Relaxed structures: GaSb3SeTe5

In GaSb3SeTe5, every Sb atom was replaced by Al, Sc or Bi. Each began in the structure of GaSb3SeTe5, and the atoms and the lattice relaxed within its symmetry.

GaSb3SeTe5 (Pm), relaxed in r2SCAN+rVV10 (our DFT code):
{"group": "Pm", "cell": {"a": 7.286, "b": 4.141, "c": 10.426, "beta": 101.22}, "sites": [["Ga", "1a", 0.5613, 0, 0.7878], ["Sb", "1a", 0.3879, 0, 0.1753], ["Sb", "1b", 0.0989, 0.5, 0.8281], ["Sb", "1b", 0.9043, 0.5, 0.1903], ["Se", "1a", 0.0244, 0, 0.0129], ["Te", "1a", 0.2104, 0, 0.6501], ["Te", "1a", 0.7817, 0, 0.3547], ["Te", "1b", 0.2903, 0.5, 0.3523], ["Te", "1b", 0.5249, 0.5, 0.9805], ["Te", "1b", 0.7159, 0.5, 0.6679]]}

GaSb3SeTe5 (Pm), relaxed in rVV10 (our DFT code):
{"group": "Pm", "cell": {"a": 7.471, "b": 4.245, "c": 10.34, "beta": 101.55}, "sites": [["Ga", "1a", 0.5591, 0, 0.779], ["Sb", "1a", 0.3877, 0, 0.1791], ["Sb", "1b", 0.098, 0.5, 0.8236], ["Sb", "1b", 0.9055, 0.5, 0.1984], ["Se", "1a", 0.0264, 0, 0.0138], ["Te", "1a", 0.2055, 0, 0.6397], ["Te", "1a", 0.7837, 0, 0.3659], ["Te", "1b", 0.2924, 0.5, 0.3618], ["Te", "1b", 0.5256, 0.5, 0.9809], ["Te", "1b", 0.716, 0.5, 0.6578]]}

GaSb3SeTe5 (Pm), relaxed in rev-vdW-DF2 (CP2K):
{"group": "Pm", "cell": {"a": 7.429, "b": 4.225, "c": 10.315, "beta": 101.5}, "sites": [["Ga", "1a", 0.564, 0, 0.7825], ["Sb", "1a", 0.3876, 0, 0.1789], ["Sb", "1b", 0.0996, 0.5, 0.8248], ["Sb", "1b", 0.9039, 0.5, 0.1954], ["Se", "1a", 0.0221, 0, 0.0131], ["Te", "1a", 0.21, 0, 0.6414], ["Te", "1a", 0.7815, 0, 0.3652], ["Te", "1b", 0.2907, 0.5, 0.3623], ["Te", "1b", 0.5253, 0.5, 0.9791], ["Te", "1b", 0.7153, 0.5, 0.6574]]}

GaAl3SeTe5 (Pm), relaxed in rVV10 (our DFT code):
{"group": "Pm", "cell": {"a": 7.223, "b": 4.095, "c": 10.533, "beta": 104.85}, "sites": [["Al", "1a", 0.0801, 0, 0.7917], ["Al", "1b", 0.3464, 0.5, 0.1581], ["Al", "1b", 0.5682, 0.5, 0.7786], ["Ga", "1a", 0.8481, 0, 0.2317], ["Se", "1a", 0.1509, 0, 0.0237], ["Te", "1a", 0.3536, 0, 0.6575], ["Te", "1a", 0.5414, 0, 0.3308], ["Te", "1b", 0.0939, 0.5, 0.3285], ["Te", "1b", 0.6516, 0.5, 0.0327], ["Te", "1b", 0.8656, 0.5, 0.6669]]}

GaAl3SeTe5 (Pm), relaxed in rev-vdW-DF2 (CP2K):
{"group": "Pm", "cell": {"a": 7.157, "b": 4.07, "c": 10.556, "beta": 104.68}, "sites": [["Al", "1a", 0.0832, 0, 0.7955], ["Al", "1b", 0.3452, 0.5, 0.1652], ["Al", "1b", 0.5711, 0.5, 0.7806], ["Ga", "1a", 0.8448, 0, 0.2168], ["Se", "1a", 0.1492, 0, 0.0255], ["Te", "1a", 0.3562, 0, 0.6597], ["Te", "1a", 0.5469, 0, 0.3289], ["Te", "1b", 0.0874, 0.5, 0.3261], ["Te", "1b", 0.6465, 0.5, 0.0318], ["Te", "1b", 0.8696, 0.5, 0.6699]]}

GaSc3SeTe5 (Pm), relaxed in r2SCAN+rVV10 (our DFT code):
{"group": "Pm", "cell": {"a": 7.133, "b": 4.025, "c": 10.299, "beta": 102.4}, "sites": [["Ga", "1a", 0.5453, 0, 0.7296], ["Sc", "1a", 0.396, 0, 0.1835], ["Sc", "1b", 0.1255, 0.5, 0.8646], ["Sc", "1b", 0.9072, 0.5, 0.1826], ["Se", "1a", 0.0237, 0, 0.0169], ["Te", "1a", 0.1818, 0, 0.6688], ["Te", "1a", 0.7812, 0, 0.3367], ["Te", "1b", 0.2812, 0.5, 0.3449], ["Te", "1b", 0.5157, 0.5, 0.0003], ["Te", "1b", 0.7423, 0.5, 0.672]]}

GaSc3SeTe5 (Pm), relaxed in rVV10 (our DFT code):
{"group": "Pm", "cell": {"a": 7.228, "b": 4.069, "c": 10.314, "beta": 102.77}, "sites": [["Ga", "1a", 0.5489, 0, 0.7313], ["Sc", "1a", 0.3949, 0, 0.1848], ["Sc", "1b", 0.122, 0.5, 0.8625], ["Sc", "1b", 0.9075, 0.5, 0.1831], ["Se", "1a", 0.0222, 0, 0.0177], ["Te", "1a", 0.1796, 0, 0.6666], ["Te", "1a", 0.7818, 0, 0.3388], ["Te", "1b", 0.282, 0.5, 0.3484], ["Te", "1b", 0.5142, 0.5, 0.0008], ["Te", "1b", 0.7468, 0.5, 0.666]]}

GaBi3SeTe5 (Pm), relaxed in rVV10 (our DFT code):
{"group": "Pm", "cell": {"a": 7.624, "b": 4.313, "c": 10.463, "beta": 102.06}, "sites": [["Bi", "1a", 0.3948, 0, 0.1827], ["Bi", "1b", 0.0969, 0.5, 0.8239], ["Bi", "1b", 0.9074, 0.5, 0.2003], ["Ga", "1a", 0.5543, 0, 0.771], ["Se", "1a", 0.025, 0, 0.0139], ["Te", "1a", 0.2058, 0, 0.638], ["Te", "1a", 0.7866, 0, 0.3716], ["Te", "1b", 0.295, 0.5, 0.3652], ["Te", "1b", 0.5265, 0.5, 0.9765], ["Te", "1b", 0.7076, 0.5, 0.6568]]}

GaBi3SeTe5 (Pm), relaxed in rev-vdW-DF2 (CP2K):
{"group": "Pm", "cell": {"a": 7.578, "b": 4.287, "c": 10.501, "beta": 101.64}, "sites": [["Bi", "1a", 0.3907, 0, 0.1809], ["Bi", "1b", 0.0989, 0.5, 0.8244], ["Bi", "1b", 0.9033, 0.5, 0.1966], ["Ga", "1a", 0.5638, 0, 0.779], ["Se", "1a", 0.0207, 0, 0.0127], ["Te", "1a", 0.2153, 0, 0.6421], ["Te", "1a", 0.7811, 0, 0.3686], ["Te", "1b", 0.2897, 0.5, 0.3633], ["Te", "1b", 0.5269, 0.5, 0.9744], ["Te", "1b", 0.7097, 0.5, 0.6581]]}

GaAl3SeTe5 (Pm), held on the lattice of GaSb3SeTe5, relaxed in r2SCAN+rVV10 (our DFT code):
{"group": "Pm", "cell": {"a": 7.292, "b": 4.139, "c": 10.387, "beta": 101.14}, "sites": [["Al", "1a", 0.2168, 0, 0.204], ["Al", "1b", 0.2416, 0.5, 0.8403], ["Al", "1b", 0.7116, 0.5, 0.2184], ["Ga", "1a", 0.6966, 0, 0.779], ["Se", "1a", 0.1452, 0, 0.9755], ["Te", "1a", 0.3331, 0, 0.6772], ["Te", "1a", 0.5763, 0, 0.3347], ["Te", "1b", 0.08, 0.5, 0.32], ["Te", "1b", 0.6242, 0.5, 0.9676], ["Te", "1b", 0.8745, 0.5, 0.6833]]}

GaAl3SeTe5 (Pm), held on the lattice of GaSb3SeTe5, relaxed in rVV10 (our DFT code):
{"group": "Pm", "cell": {"a": 7.479, "b": 4.248, "c": 10.297, "beta": 101.5}, "sites": [["Al", "1a", 0.2156, 0, 0.2091], ["Al", "1b", 0.2461, 0.5, 0.8411], ["Al", "1b", 0.7106, 0.5, 0.2237], ["Ga", "1a", 0.6959, 0, 0.7693], ["Se", "1a", 0.1439, 0, 0.9749], ["Te", "1a", 0.3292, 0, 0.6708], ["Te", "1a", 0.5759, 0, 0.3414], ["Te", "1b", 0.0794, 0.5, 0.3263], ["Te", "1b", 0.6244, 0.5, 0.9666], ["Te", "1b", 0.8789, 0.5, 0.6767]]}

GaAl3SeTe5 (Pm), held on the lattice of GaSb3SeTe5, relaxed in rev-vdW-DF2 (CP2K):
{"group": "Pm", "cell": {"a": 7.433, "b": 4.229, "c": 10.264, "beta": 101.33}, "sites": [["Al", "1a", 0.2141, 0, 0.2072], ["Al", "1b", 0.2417, 0.5, 0.8348], ["Al", "1b", 0.7099, 0.5, 0.2221], ["Ga", "1a", 0.7042, 0, 0.7813], ["Se", "1a", 0.1406, 0, 0.9736], ["Te", "1a", 0.3367, 0, 0.6716], ["Te", "1a", 0.5746, 0, 0.3398], ["Te", "1b", 0.0786, 0.5, 0.3257], ["Te", "1b", 0.6216, 0.5, 0.9666], ["Te", "1b", 0.878, 0.5, 0.6773]]}
